Relaxed structures from a DFT study of I on Te's site in ZnTe (F-43m)

They can include metastable forms and reference structures, such as a clean host or a free molecule. Learned potentials proposed many of the starting structures, and made any amorphous part.

A periodic cell (ITe26Zn27, charge +1), relaxed in r2SCAN+rVV10:
54
Lattice="9.1221 0 -9.1221 0 9.1221 -9.1221 9.1221 9.1221 0" pbc="T T T"
I 10.644 10.622 -16.727
Te 13.702 13.695 -16.697
Te 16.718 16.711 -16.708
Te 10.625 7.587 -13.675
Te 7.59 10.621 -13.672
Te 13.701 10.667 -13.669
Te 10.674 13.697 -13.666
Te 16.726 13.69 -13.683
Te 13.688 16.728 -13.681
Zn 6.084 6.092 -12.163
Zn 9.133 9.134 -12.143
Zn 12.162 12.162 -12.133
Te 10.618 4.571 -10.661
Te 4.57 10.623 -10.654
Te 16.713 10.66 -10.658
Te 10.662 16.709 -10.652
Te 7.599 7.604 -10.647
Te 13.681 7.598 -10.641
Te 10.643 10.639 -10.634
Te 7.604 13.675 -10.642
Te 13.686 13.69 -10.644
Zn 9.127 6.112 -9.122
Zn 6.1 9.134 -9.116
Zn 12.165 9.125 -9.123
Zn 9.122 12.166 -9.122
Zn 15.179 12.158 -9.12
Zn 12.155 15.186 -9.112
Te 7.585 4.572 -7.632
Te 4.57 7.587 -7.622
Te 10.642 7.607 -7.604
Te 7.609 10.637 -7.602
Te 13.673 10.64 -7.605
Te 10.644 13.667 -7.603
Zn 3.045 3.046 -6.079
Zn 6.08 6.086 -6.071
Zn 12.163 6.116 -6.086
Zn 9.124 9.126 -6.082
Zn 15.186 9.135 -6.093
Zn 6.112 12.163 -6.085
Zn 9.134 15.187 -6.092
Zn 3.163 9.013 -5.961
Zn 8.987 3.19 -5.944
Te 4.561 4.555 -4.563
Te 7.605 7.598 -4.567
Te 10.642 10.639 -4.573
Zn 12.156 9.135 -3.061
Zn 9.129 12.161 -3.068
Zn 6.081 3.055 -3.039
Zn 3.056 6.086 -3.042
Zn 9.11 6.087 -3.038
Zn 6.085 9.107 -3.041
Zn 3.169 3.178 -0.125
Zn 9.016 9.021 -0.111
Zn 6.087 6.087 -0.014

A periodic cell (ITe26Zn27, charge -1), relaxed in r2SCAN+rVV10:
54
Lattice="9.1221 0 -9.1221 0 9.1221 -9.1221 9.1221 9.1221 0" pbc="T T T"
Zn 15.246 15.265 -18.199
I 10.616 10.589 -16.759
Te 13.696 13.666 -16.682
Te 16.73 16.783 -16.66
Zn 12.177 15.206 -15.191
Zn 18.195 15.229 -15.221
Zn 12.272 9.133 -15.098
Zn 15.188 12.143 -15.144
Te 10.636 7.621 -13.702
Te 7.603 10.648 -13.686
Te 10.687 13.666 -13.67
Te 16.724 13.689 -13.679
Te 13.689 16.734 -13.678
Te 13.801 10.568 -13.565
Zn 6.089 6.097 -12.159
Zn 9.143 9.158 -12.156
Zn 12.225 12.145 -12.177
Zn 18.212 12.182 -12.153
Zn 12.16 6.131 -12.146
Zn 9.163 15.267 -12.124
Te 10.642 4.575 -10.647
Te 7.608 7.623 -10.639
Te 13.62 7.603 -10.58
Te 4.559 10.651 -10.646
Te 10.652 10.671 -10.638
Te 7.601 13.676 -10.645
Te 13.691 13.693 -10.642
Te 10.706 16.782 -10.638
Te 16.848 10.746 -10.518
Zn 6.092 3.061 -9.154
Zn 12.147 15.23 -9.173
Zn 9.132 6.106 -9.114
Zn 12.137 9.149 -9.099
Zn 6.09 9.159 -9.105
Zn 9.12 12.19 -9.126
Te 7.606 4.57 -7.602
Te 4.548 7.62 -7.611
Te 10.652 7.602 -7.592
Te 7.607 10.671 -7.593
Te 13.678 10.671 -7.598
Te 10.639 13.713 -7.607
Zn 3.045 3.088 -6.078
Zn 6.102 6.126 -6.089
Zn 15.185 9.123 -6.079
Zn 9.147 9.15 -6.107
Zn 9.089 3.128 -6.011
Te 4.572 4.601 -4.552
Te 7.664 7.602 -4.63
Te 10.649 10.672 -4.567
Zn 12.165 9.122 -3.059
Zn 6.09 3.062 -3.036
Zn 6.313 9.023 -2.815
Zn 7.928 7.864 -1.194
Zn 3.111 3.133 -0.041

A periodic cell (ITe26Zn27, atomic moments summing to 0.5 μB), relaxed in r2SCAN+rVV10:
54
Lattice="9.1221 0 -9.1221 0 9.1221 -9.1221 9.1221 9.1221 0" pbc="T T T"
Zn 15.204 15.206 -18.197
I 10.58 10.573 -16.792
Te 13.669 13.658 -16.692
Te 16.682 16.7 -16.639
Zn 15.218 12.165 -15.184
Zn 12.176 15.222 -15.194
Te 10.639 7.613 -13.683
Te 13.706 10.641 -13.664
Te 7.601 10.65 -13.675
Te 10.68 13.658 -13.7
Te 16.73 13.687 -13.672
Te 13.694 16.73 -13.669
Zn 6.094 6.097 -12.154
Zn 9.135 9.148 -12.151
Zn 12.186 12.164 -12.151
Zn 9.17 15.203 -12.171
Zn 12.188 6.121 -12.146
Zn 15.258 9.138 -12.115
Te 10.715 16.702 -10.684
Te 10.638 4.579 -10.65
Te 7.608 7.617 -10.637
Te 13.702 7.612 -10.614
Te 4.57 10.649 -10.647
Te 10.653 10.652 -10.631
Te 16.74 10.711 -10.626
Te 7.617 13.713 -10.629
Te 13.696 13.69 -10.64
Zn 6.067 3.054 -9.117
Zn 9.133 6.109 -9.114
Zn 6.093 9.148 -9.112
Zn 12.171 9.137 -9.111
Zn 9.125 12.182 -9.121
Zn 12.167 15.198 -9.126
Te 7.598 4.577 -7.61
Te 4.561 7.612 -7.61
Te 10.653 7.61 -7.593
Te 7.614 10.652 -7.595
Te 13.682 10.656 -7.589
Te 10.649 13.69 -7.598
Zn 6.06 0.018 -6.061
Zn 3.053 3.072 -6.072
Zn 0.004 6.074 -6.074
Zn 6.098 6.119 -6.063
Zn 9.135 9.138 -6.077
Zn 9.071 3.11 -6.03
Zn 3.102 9.105 -6.023
Te 4.574 4.584 -4.551
Te 10.657 10.656 -4.566
Te 7.632 7.61 -4.55
Zn 3.056 0.016 -3.06
Zn 0.009 3.052 -3.054
Zn 6.103 3.08 -3.022
Zn 8.244 8.216 -0.863
Zn 3.096 3.11 -0.056

A periodic cell (ITe26Zn27, atomic moments summing to 0.5 μB), relaxed in r2SCAN+rVV10:
54
Lattice="9.1221 0 -9.1221 0 9.1221 -9.1221 9.1221 9.1221 0" pbc="T T T"
Zn 15.107 15.105 -18.227
I 10.633 10.63 -16.705
Te 16.682 16.669 -16.738
Te 13.626 13.654 -16.602
Zn 9.128 6.1 -15.203
Zn 15.237 12.178 -15.178
Zn 15.215 18.239 -15.217
Te 10.653 7.577 -13.653
Te 7.633 10.61 -13.699
Te 13.697 10.659 -13.653
Te 16.741 13.7 -13.666
Te 13.696 16.746 -13.663
Te 10.653 13.706 -13.638
Zn 9.141 3.061 -12.158
Zn 6.106 12.115 -12.161
Zn 12.154 6.037 -12.093
Zn 6.097 6.107 -12.149
Zn 9.152 9.127 -12.146
Zn 15.196 9.12 -12.124
Zn 12.172 12.177 -12.127
Zn 9.109 15.213 -12.119
Te 10.581 4.563 -10.585
Te 7.612 7.617 -10.625
Te 13.672 7.602 -10.616
Te 4.596 10.606 -10.644
Te 10.652 10.646 -10.623
Te 16.724 10.662 -10.631
Te 7.594 13.665 -10.636
Te 13.694 13.704 -10.623
Te 10.656 16.739 -10.625
Zn 6.076 3.052 -9.101
Zn 3.041 6.095 -9.095
Zn 9.116 6.127 -9.09
Zn 6.11 9.145 -9.105
Zn 12.171 9.139 -9.101
Zn 9.131 12.183 -9.115
Te 7.588 4.585 -7.591
Te 4.568 7.619 -7.592
Te 10.641 7.624 -7.572
Te 13.689 10.649 -7.582
Te 7.617 10.655 -7.582
Te 10.652 13.684 -7.584
Zn 3.065 3.069 -6.055
Zn 9.053 3.138 -5.989
Zn 6.068 6.098 -6.046
Zn 12.153 6.133 -6.032
Zn 3.09 9.066 -5.977
Zn 9.124 9.146 -6.05
Te 4.582 4.556 -4.523
Te 7.603 7.61 -4.534
Te 10.655 10.658 -4.549
Zn 3.053 0.028 -3.035
Zn 3.968 3.974 -0.884
Zn 9.03 9.048 -0.03

A periodic cell (ITe26Zn27, charge -1), relaxed in r2SCAN+rVV10:
54
Lattice="9.1221 0 -9.1221 0 9.1221 -9.1221 9.1221 9.1221 0" pbc="T T T"
I 11.049 10.545 -16.9
Te 13.748 13.731 -16.687
Te 16.684 16.666 -16.634
Zn 12.05 15.083 -15.141
Zn 15.136 18.155 -15.096
Te 10.406 13.463 -13.936
Te 10.678 7.64 -13.697
Te 13.728 10.692 -13.652
Te 16.774 13.694 -13.672
Te 13.571 16.64 -13.655
Te 7.486 10.574 -13.531
Zn 12.045 12.272 -12.302
Zn 12.206 6.134 -12.162
Zn 9.328 15.147 -12.235
Zn 15.195 15.206 -12.176
Zn 9.16 9.145 -12.125
Zn 6.092 12.219 -12.097
Zn 12.08 18.146 -12.089
Te 7.623 7.587 -10.662
Te 4.601 10.599 -10.698
Te 16.73 10.714 -10.716
Te 7.665 13.721 -10.653
Te 13.59 13.711 -10.726
Te 10.704 4.581 -10.632
Te 13.726 7.63 -10.628
Te 10.687 10.667 -10.644
Te 10.468 16.803 -10.59
Zn 12.077 15.288 -9.255
Zn 3.303 12.282 -9.237
Zn 15.189 12.277 -9.235
Zn 9.186 6.146 -9.124
Zn 6.111 9.13 -9.127
Zn 12.221 9.182 -9.093
Zn 9.145 12.182 -9.123
Zn 6.138 15.219 -9.131
Zn 8.266 0.81 -8.305
Te 7.528 4.716 -7.683
Te 4.583 7.552 -7.663
Te 10.697 7.625 -7.586
Te 7.636 10.632 -7.607
Te 13.78 10.67 -7.592
Te 10.689 13.694 -7.617
Zn 8.283 2.447 -6.645
Zn 3.099 3.06 -6.096
Zn 0.059 6.075 -6.079
Zn 6.099 6.163 -6.062
Zn 9.15 9.131 -6.057
Zn 6.14 12.171 -6.084
Zn 3.266 9.041 -6.018
Te 4.594 4.591 -4.552
Te 10.709 10.643 -4.567
Te 7.658 7.594 -4.53
Zn 0.086 3.065 -3.061
Zn 6.131 9.137 -3.047

A periodic cell (ITe63Zn64, charge +1), relaxed in r2SCAN+rVV10:
128
Lattice="-12.1628 0 12.1628 0 12.1628 12.1628 -12.1628 12.1628 0" pbc="T T T"
Zn -6.086 6.083 0.003
Zn -6.089 3.045 3.042
Zn -3.053 6.095 3.049
Zn -6.072 9.114 3.051
Zn -0.148 3.193 3.188
Zn -9 12.043 3.163
Te -4.564 4.557 4.558
Te -7.605 7.596 4.558
Te -10.661 10.63 4.575
Te -13.696 13.66 4.576
Zn -6.084 0.008 6.078
Zn -3.053 3.052 6.092
Zn -12.159 6.083 6.076
Zn -6.079 6.087 6.083
Zn -0.008 6.098 6.094
Zn -15.205 9.125 6.084
Zn -9.112 9.114 6.091
Zn -3.042 9.121 6.083
Zn -12.158 12.169 6.113
Zn -6.069 12.155 6.094
Zn -9.122 15.203 6.114
Te -7.605 4.557 7.598
Te -10.648 7.602 7.602
Te -4.56 7.601 7.602
Te -13.687 10.639 7.604
Te -7.605 10.645 7.606
Te -16.724 13.678 7.603
Te -10.64 13.683 7.609
Te -13.68 16.72 7.604
Zn -6.072 3.052 9.111
Zn -15.205 6.088 9.12
Zn -9.113 6.093 9.111
Zn -3.043 6.085 9.12
Zn -18.242 9.125 9.12
Zn -12.162 9.129 9.124
Zn -6.079 9.122 9.12
Zn -0.012 9.114 9.111
Zn -15.201 12.168 9.125
Zn -9.121 12.163 9.131
Zn -3.051 12.153 9.111
Zn -12.165 15.208 9.129
Zn -6.087 15.204 9.125
Zn -9.125 18.243 9.126
Te -10.667 4.573 10.628
Te -13.687 7.604 10.639
Te -7.606 7.604 10.646
Te -16.722 10.639 10.639
Te -10.643 10.643 10.644
Te -4.566 10.645 10.646
Te -19.75 13.66 10.629
Te -13.682 13.683 10.644
Te -7.604 13.683 10.643
Te -16.721 16.72 10.646
Te -10.643 16.721 10.643
Te -13.681 19.759 10.645
Zn -8.981 3.185 12.024
Zn -0.118 12.046 12.042
Zn -12.163 6.114 12.162
Zn -6.07 6.097 12.155
Zn -15.201 9.13 12.164
Zn -9.122 9.133 12.162
Zn -3.051 9.114 12.151
Zn -18.214 12.168 12.167
Zn -12.161 12.169 12.165
Zn -6.093 12.162 12.158
Zn -15.197 15.208 12.161
Zn -9.125 15.204 12.164
Zn -3.074 15.204 12.161
Zn -12.167 18.237 12.158
Zn -9.124 21.259 12.167
Te -13.699 4.574 13.659
Te -16.724 7.602 13.678
Te -10.643 7.602 13.683
Te -19.751 10.629 13.665
Te -13.681 10.643 13.682
Te -7.604 10.642 13.683
I -22.806 13.683 13.682
Te -16.718 13.683 13.686
Te -10.642 13.682 13.684
Te -4.568 13.681 13.68
Te -19.749 16.737 13.708
Te -13.682 16.721 13.683
Te -7.603 16.721 13.683
Te -16.722 19.765 13.69
Te -10.644 19.756 13.682
Te -13.695 22.791 13.702
Zn -9.123 6.116 15.203
Zn -12.164 9.132 15.203
Zn -6.085 9.13 15.201
Zn -15.195 12.164 15.205
Zn -9.124 12.166 15.201
Zn -3.069 12.168 15.2
Zn -18.213 15.204 15.204
Zn -12.162 15.204 15.2
Zn -15.199 18.243 15.2
Zn -9.121 18.238 15.205
Zn -12.159 21.26 15.202
Te -13.679 7.604 16.719
Te -16.719 10.645 16.721
Te -10.643 10.642 16.721
Te -19.751 13.7 16.738
Te -13.683 13.683 16.721
Te -7.604 13.683 16.722
Te -22.781 16.737 16.74
Te -16.722 16.729 16.728
Te -10.643 16.721 16.722
Te -19.76 19.768 16.728
Te -13.688 19.763 16.728
Te -16.726 22.802 16.728
Zn -9.125 9.13 18.241
Zn -12.167 12.162 18.232
Zn -15.201 15.204 18.239
Zn -9.121 15.208 18.236
Zn -18.242 18.252 18.246
Te -13.68 10.645 19.759
Te -16.722 13.689 19.766
Te -10.646 13.681 19.757
Te -19.76 16.729 19.766
Te -13.688 16.729 19.76
Te -22.798 19.766 19.767
Te -16.723 19.765 19.765
Te -19.76 22.802 19.762
Zn -9.125 12.168 21.256
Zn -12.164 15.205 21.252
Te -13.696 13.703 22.792
Te -16.728 16.729 22.8
Te -19.76 19.762 22.801
Te -22.786 22.79 22.792

A periodic cell (ITe63Zn64, charge -1), relaxed in r2SCAN+rVV10:
128
Lattice="-12.1628 0 12.1628 0 12.1628 12.1628 -12.1628 12.1628 0" pbc="T T T"
Zn -0.891 0.802 0.823
Zn -0.863 2.442 2.471
Zn -6.087 9.117 3.03
Zn -3.087 6.153 3.063
Te -10.655 10.673 4.537
Te -4.575 4.574 4.571
Te -7.619 7.611 4.559
Te -13.847 13.608 4.733
Zn -6.102 6.094 6.082
Zn -9.141 9.145 6.069
Zn -12.167 12.168 6.113
Zn -3.102 3.076 6.164
Te -7.613 4.562 7.604
Te -10.645 7.605 7.601
Te -4.568 7.605 7.601
Te -13.697 10.621 7.604
Te -7.611 10.649 7.599
Te -16.764 13.665 7.621
Te -10.645 13.697 7.598
Te -13.687 16.74 7.606
Zn -12.148 3.038 9.109
Zn -6.088 3.035 9.111
Zn -9.134 6.083 9.129
Zn -3.042 6.087 9.125
Zn -12.177 9.12 9.123
Zn -6.087 9.131 9.121
Zn -15.211 12.16 9.121
Zn -9.133 12.178 9.12
Zn -3.069 12.164 9.103
Zn -12.18 15.21 9.115
Zn -6.156 15.218 9.067
Te -13.694 7.594 10.632
Te -7.609 7.605 10.645
Te -16.728 10.628 10.632
Te -10.649 10.638 10.639
Te -4.578 10.646 10.647
Te -19.736 13.625 10.559
Te -13.69 13.681 10.646
Te -7.61 13.683 10.644
Te -16.74 16.722 10.64
Te -10.658 16.728 10.646
Te -13.7 19.773 10.635
Te -10.64 4.546 10.661
Zn -8.874 3.152 12.019
Zn -6.14 18.281 12.149
Zn -12.151 6.113 12.164
Zn -6.075 6.099 12.165
Zn -15.207 9.122 12.16
Zn -9.13 9.126 12.174
Zn -3.077 9.099 12.162
Zn -18.253 12.155 12.156
Zn -12.168 12.166 12.163
Zn -6.069 12.191 12.187
Zn -15.216 15.206 12.161
Zn -9.131 15.213 12.159
Zn -12.186 18.261 12.16
Te -13.808 4.715 13.618
Te -19.746 10.562 13.626
I -22.364 13.614 13.574
Te -16.758 7.616 13.666
Te -10.64 7.601 13.697
Te -13.686 10.644 13.684
Te -7.61 10.646 13.684
Te -16.733 13.675 13.677
Te -10.65 13.686 13.688
Te -4.524 13.692 13.687
Te -13.695 16.723 13.685
Te -7.61 16.725 13.69
Te -19.735 16.771 13.714
Te -16.75 19.759 13.7
Te -10.644 19.768 13.669
Te -13.78 22.717 13.745
Zn -12.176 9.117 15.21
Zn -6.17 9.063 15.219
Zn -15.212 12.164 15.203
Zn -9.133 12.161 15.213
Zn -18.236 15.2 15.201
Zn -12.174 15.209 15.207
Zn -6.068 15.196 15.193
Zn -15.212 18.249 15.21
Zn -9.137 18.254 15.193
Zn -12.161 21.273 15.197
Zn -21.07 12.043 15.29
Zn -21.418 18.135 15.27
Zn -15.294 24.228 15.301
Te -23.025 16.532 16.528
Te -13.685 7.601 16.737
Te -16.736 10.64 16.72
Te -10.656 10.643 16.732
Te -13.692 13.683 16.725
Te -7.61 13.688 16.726
Te -16.731 16.726 16.732
Te -10.649 16.725 16.728
Te -19.85 19.706 16.719
Te -13.688 19.765 16.733
Te -19.746 13.714 16.765
Te -16.854 22.735 16.778
Zn -21.419 15.282 18.135
Zn -24.261 18.151 18.148
Zn -15.201 9.127 18.243
Zn -18.24 12.17 18.249
Zn -15.208 15.211 18.249
Zn -18.288 18.24 18.241
Zn -12.174 18.246 18.248
Zn -15.233 21.276 18.247
Zn -6.152 12.149 18.289
Zn -12.184 12.163 18.259
Zn -9.135 15.197 18.251
Zn -21.321 21.26 18.259
Te -19.843 16.712 19.713
Te -22.862 19.735 19.738
Te -13.696 10.634 19.773
Te -16.746 13.696 19.759
Te -10.643 13.668 19.768
Te -13.685 16.726 19.771
Te -16.753 19.75 19.759
Te -19.828 22.78 19.792
Zn -15.228 18.244 21.279
Zn -21.319 18.257 21.26
Zn -24.282 21.325 21.324
Zn -18.272 21.275 21.279
Zn -21.41 24.212 21.351
Te -13.746 13.727 22.726
Te -16.834 16.766 22.747
Te -19.822 19.781 22.787
Te -22.995 22.915 22.912
Zn -15.254 15.297 24.225
Zn -21.409 21.351 24.204

A periodic cell (ITe63Zn64, atomic moments summing to 0.5 μB), relaxed in r2SCAN+rVV10:
128
Lattice="-12.1628 0 12.1628 0 12.1628 12.1628 -12.1628 12.1628 0" pbc="T T T"
Zn -6.084 3.043 3.039
Zn -9.124 6.083 3.039
Zn -3.042 6.086 3.047
Zn -6.08 9.123 3.045
Zn -0.068 3.106 3.102
Zn -9.062 12.102 3.1
Te -4.561 4.561 4.561
Te -7.601 7.602 4.561
Te -10.653 10.635 4.561
Te -13.69 13.671 4.563
Zn -9.124 3.043 6.079
Zn -3.043 3.049 6.083
Zn -6.078 6.091 6.085
Zn -0.006 6.069 6.068
Zn -9.117 9.123 6.084
Zn -12.161 12.168 6.092
Zn -6.074 12.154 6.088
Zn -9.118 15.198 6.098
Te -7.602 4.561 7.602
Te -10.644 7.598 7.601
Te -4.56 7.601 7.603
Te -13.683 10.642 7.601
Te -7.601 10.638 7.601
Te -16.727 13.68 7.599
Te -10.641 13.681 7.608
Te -13.686 16.723 7.599
Zn -6.08 3.048 9.12
Zn -9.116 6.085 9.122
Zn -12.162 9.125 9.121
Zn -6.076 9.126 9.129
Zn -15.204 12.166 9.122
Zn -9.116 12.162 9.126
Zn -12.164 15.21 9.123
Zn -6.074 15.19 9.114
Zn -9.125 18.241 9.115
Zn -15.199 18.25 9.127
Te -10.655 4.563 10.637
Te -13.684 7.602 10.642
Te -7.601 7.598 10.641
Te -16.725 10.642 10.643
Te -10.642 10.641 10.644
Te -19.764 13.671 10.636
Te -13.682 13.683 10.643
Te -7.601 13.682 10.643
Te -16.727 16.722 10.639
Te -10.642 16.721 10.643
Te -13.685 19.765 10.641
Te -4.564 10.635 10.651
Zn -0.887 11.264 11.286
Zn -9.061 3.107 12.095
Zn -12.177 18.244 12.149
Zn -12.163 6.098 12.163
Zn -6.094 6.069 12.156
Zn -15.205 9.125 12.164
Zn -9.118 9.124 12.163
Zn -18.236 12.168 12.165
Zn -12.162 12.166 12.164
Zn -6.088 12.152 12.156
Zn -15.203 15.21 12.162
Zn -9.122 15.204 12.16
Zn -3.071 15.207 12.158
Zn -6.084 18.24 12.157
Zn -15.206 21.282 12.195
Zn -9.122 21.255 12.152
I -22.839 13.643 13.649
Te -13.689 4.563 13.671
Te -16.725 7.598 13.681
Te -10.642 7.603 13.684
Te -19.765 10.634 13.67
Te -13.681 10.641 13.684
Te -7.604 10.64 13.686
Te -16.718 13.68 13.684
Te -10.642 13.683 13.684
Te -4.57 13.68 13.682
Te -19.767 16.714 13.698
Te -13.683 16.72 13.684
Te -7.603 16.724 13.684
Te -16.751 19.733 13.684
Te -10.646 19.755 13.68
Te -13.717 22.78 13.766
Zn -9.123 6.094 15.203
Zn -12.163 9.124 15.208
Zn -6.084 9.114 15.199
Zn -15.201 12.162 15.209
Zn -9.122 12.161 15.204
Zn -3.08 12.157 15.217
Zn -18.228 15.198 15.207
Zn -12.166 15.204 15.203
Zn -15.21 18.241 15.2
Zn -12.172 21.254 15.207
Te -13.685 7.598 16.724
Te -16.725 10.638 16.725
Te -10.64 10.64 16.722
Te -19.762 13.686 16.726
Te -13.683 13.682 16.724
Te -7.603 13.685 16.724
Te -22.79 16.713 16.721
Te -16.722 16.717 16.727
Te -10.643 16.724 16.723
Te -13.69 19.748 16.734
Te -19.764 19.76 16.725
Te -16.742 22.797 16.736
Zn -15.198 9.126 18.25
Zn -9.127 9.115 18.242
Zn -12.171 12.152 18.238
Zn -6.091 12.16 18.242
Zn -18.246 18.239 18.243
Zn -12.168 18.238 18.244
Zn -15.207 21.284 18.242
Zn -15.212 15.19 18.252
Te -22.804 19.733 19.737
Te -13.677 10.636 19.763
Te -16.724 13.664 19.764
Te -10.644 13.68 19.756
Te -19.761 16.717 19.767
Te -13.69 16.724 19.758
Te -16.727 19.759 19.763
Te -19.76 22.797 19.754
Zn -15.168 12.169 21.322
Zn -9.117 12.157 21.253
Zn -12.167 15.207 21.256
Zn -15.206 18.242 21.283
Zn -24.295 21.28 21.279
Zn -18.248 21.284 21.282
Te -13.681 13.758 22.809
Te -16.732 16.725 22.799
Te -19.757 19.75 22.798
Te -22.732 22.78 22.775

A periodic cell (ITe26Zn27, charge -1), relaxed in r2SCAN+rVV10:
54
Lattice="9.1221 0 -9.1221 0 9.1221 -9.1221 9.1221 9.1221 0" pbc="T T T"
Te 16.537 16.542 -16.876
I 10.574 10.585 -16.733
Te 13.429 13.551 -16.646
Zn 18.176 15.272 -15.261
Zn 15.147 12.27 -15.235
Zn 12.177 15.238 -15.176
Zn 12.17 9.051 -15.105
Te 7.621 10.56 -13.764
Te 10.645 7.517 -13.663
Te 13.656 10.68 -13.702
Te 10.64 13.72 -13.666
Te 16.701 13.717 -13.702
Te 13.681 16.765 -13.69
Zn 9.118 3.131 -12.161
Zn 6.076 6.122 -12.171
Zn 9.152 9.102 -12.195
Zn 15.171 9.193 -12.167
Zn 6.124 12.09 -12.212
Zn 12.143 12.181 -12.152
Zn 12.192 5.98 -12.023
Te 13.624 7.725 -10.667
Te 4.579 10.623 -10.665
Te 10.613 10.653 -10.656
Te 7.642 13.668 -10.732
Te 7.595 7.632 -10.646
Te 16.715 10.682 -10.645
Te 13.67 13.71 -10.645
Te 10.648 16.774 -10.645
Te 10.557 4.522 -10.528
Zn 18.063 8.991 -9.156
Zn 9.111 12.21 -9.152
Zn 6.059 3.063 -9.114
Zn 3.021 6.113 -9.115
Zn 9.11 6.145 -9.123
Zn 6.101 9.179 -9.141
Zn 12.129 9.187 -9.107
Te 7.579 4.607 -7.617
Te 4.555 7.649 -7.62
Te 10.628 7.641 -7.576
Te 7.581 10.708 -7.601
Te 13.671 10.666 -7.588
Te 10.624 13.709 -7.604
Zn 15.216 9.057 -6.182
Zn 3.051 3.103 -6.069
Zn 6.073 6.13 -6.086
Zn 9.108 9.193 -6.085
Zn 9.035 3.138 -6.004
Te 4.606 4.575 -4.571
Te 7.593 7.654 -4.559
Te 10.631 10.7 -4.558
Zn 3.057 0.063 -3.063
Zn 9.133 6.129 -3.041
Zn 4.14 4.141 -1.22
Zn 5.714 5.772 -0.246

A periodic cell (ITe26Zn27, charge +1), relaxed in HSE06:
54
Lattice="9.1221 0 -9.1221 0 9.1221 -9.1221 9.1221 9.1221 0" pbc="T T T"
I 10.644 10.622 -16.727
Te 13.702 13.695 -16.697
Te 16.718 16.711 -16.708
Te 10.625 7.587 -13.675
Te 7.59 10.621 -13.672
Te 13.701 10.667 -13.669
Te 10.674 13.697 -13.666
Te 16.726 13.69 -13.683
Te 13.688 16.728 -13.681
Zn 6.084 6.092 -12.163
Zn 9.133 9.134 -12.143
Zn 12.162 12.162 -12.133
Te 10.618 4.571 -10.661
Te 4.57 10.623 -10.654
Te 16.713 10.66 -10.658
Te 10.662 16.709 -10.652
Te 7.599 7.604 -10.647
Te 13.681 7.598 -10.641
Te 10.643 10.639 -10.634
Te 7.604 13.675 -10.642
Te 13.686 13.69 -10.644
Zn 9.127 6.112 -9.122
Zn 6.1 9.134 -9.116
Zn 12.165 9.125 -9.123
Zn 9.122 12.166 -9.122
Zn 15.179 12.158 -9.12
Zn 12.155 15.186 -9.112
Te 7.585 4.572 -7.632
Te 4.57 7.587 -7.622
Te 10.642 7.607 -7.604
Te 7.609 10.637 -7.602
Te 13.673 10.64 -7.605
Te 10.644 13.667 -7.603
Zn 3.045 3.046 -6.079
Zn 6.08 6.086 -6.071
Zn 12.163 6.116 -6.086
Zn 9.124 9.126 -6.082
Zn 15.186 9.135 -6.093
Zn 6.112 12.163 -6.085
Zn 9.134 15.187 -6.092
Zn 3.163 9.013 -5.961
Zn 8.987 3.19 -5.944
Te 4.561 4.555 -4.563
Te 7.605 7.598 -4.567
Te 10.642 10.639 -4.573
Zn 12.156 9.135 -3.061
Zn 9.129 12.161 -3.068
Zn 6.081 3.055 -3.039
Zn 3.056 6.086 -3.042
Zn 9.11 6.087 -3.038
Zn 6.085 9.107 -3.041
Zn 3.169 3.178 -0.125
Zn 9.016 9.021 -0.111
Zn 6.087 6.087 -0.014

A periodic cell (ITe26Zn27, net moment 1 μB), relaxed in HSE06:
54
Lattice="9.1221 0 -9.1221 0 9.1221 -9.1221 9.1221 9.1221 0" pbc="T T T"
Zn 15.204 15.206 -18.197
I 10.58 10.573 -16.792
Te 13.669 13.658 -16.692
Te 16.682 16.7 -16.639
Zn 15.218 12.165 -15.184
Zn 12.176 15.222 -15.194
Te 10.639 7.613 -13.683
Te 13.706 10.641 -13.664
Te 7.601 10.65 -13.675
Te 10.68 13.658 -13.7
Te 16.73 13.687 -13.672
Te 13.694 16.73 -13.669
Zn 6.094 6.097 -12.154
Zn 9.135 9.148 -12.151
Zn 12.186 12.164 -12.151
Zn 9.17 15.203 -12.171
Zn 12.188 6.121 -12.146
Zn 15.258 9.138 -12.115
Te 10.715 16.702 -10.684
Te 10.638 4.579 -10.65
Te 7.608 7.617 -10.637
Te 13.702 7.612 -10.614
Te 4.57 10.649 -10.647
Te 10.653 10.652 -10.631
Te 16.74 10.711 -10.626
Te 7.617 13.713 -10.629
Te 13.696 13.69 -10.64
Zn 6.067 3.054 -9.117
Zn 9.133 6.109 -9.114
Zn 6.093 9.148 -9.112
Zn 12.171 9.137 -9.111
Zn 9.125 12.182 -9.121
Zn 12.167 15.198 -9.126
Te 7.598 4.577 -7.61
Te 4.561 7.612 -7.61
Te 10.653 7.61 -7.593
Te 7.614 10.652 -7.595
Te 13.682 10.656 -7.589
Te 10.649 13.69 -7.598
Zn 6.06 0.018 -6.061
Zn 3.053 3.072 -6.072
Zn 0.004 6.074 -6.074
Zn 6.098 6.119 -6.063
Zn 9.135 9.138 -6.077
Zn 9.071 3.11 -6.03
Zn 3.102 9.105 -6.023
Te 4.574 4.584 -4.551
Te 10.657 10.656 -4.566
Te 7.632 7.61 -4.55
Zn 3.056 0.016 -3.06
Zn 0.009 3.052 -3.054
Zn 6.103 3.08 -3.022
Zn 8.244 8.216 -0.863
Zn 3.096 3.11 -0.056
